Computed properties of PtPb3Se3Te (P4/mmm)

PtPb3Se3Te was modelled from SnGe3Se3Te (P4/mmm; itself made from GeSe by substitution) by replacing Sn by Pt, then replacing Ge by Pb.

Method
PBEsol: plane-wave DFT (GPAW), gave the structure
PET-MAD-S 1.6: machine-learned potential, relaxed for itself

Computing times, on virtual CPUs of a shared server
Method | k-points | One run
PBEsol (GPAW) | 7×7×7 | 3 min on 2 CPUs
LAK (VASP) | 7×7×7 | not given
PET-MAD-S 1.6 | n/a | under 1 s on 1 CPU
One run is the wall time to compute the 8-atom cell from scratch, at fixed geometry with those k-points, plus any analysis of its bands, orbitals and charges, which differs between methods.

A machine-learned potential finds that this structure, once disturbed, distorts and gains at least 105 meV per atom. The density of states is a broadened average over interpolated bands, and can be 20% or more from the value at the Fermi level itself.

Structure
The crystal is tetragonal (P4/mmm). Its primitive cell in JSON:
{"lattice_angstrom": [[4.2307, 0.0, 4.2307], [4.2307, 0.0, -4.2307], [0.0, 5.8419, 0.0]], "species": ["Pb", "Pb", "Pb", "Se", "Se", "Se", "Pt", "Te"], "fractional": [[0.0, 0.0, 0.0], [0.5, 0.0, 0.5], [0.0, 0.5, 0.5], [0.0, 0.0, 0.5], [0.0, 0.5, 0.0], [0.5, 0.0, 0.0], [0.5, 0.5, 0.0], [0.5, 0.5, 0.5]]}

Properties
Formation energy (eV/atom): PBEsol gives −0.190, PET-MAD-S 1.6 gives −0.279
Volume per atom (Å³): PBEsol gives 26.14, PET-MAD-S 1.6 gives 27.50
Bulk modulus (GPa): PET-MAD-S 1.6 gives 53
Density of states at E_F (states/eV per atom): PBEsol gives 0.34

It has no band gap in PBEsol.

Stability
At 0 K, PET-MAD-S 1.6 finds it unstable, with imaginary vibration at the zone centre (down to 97i cm⁻¹).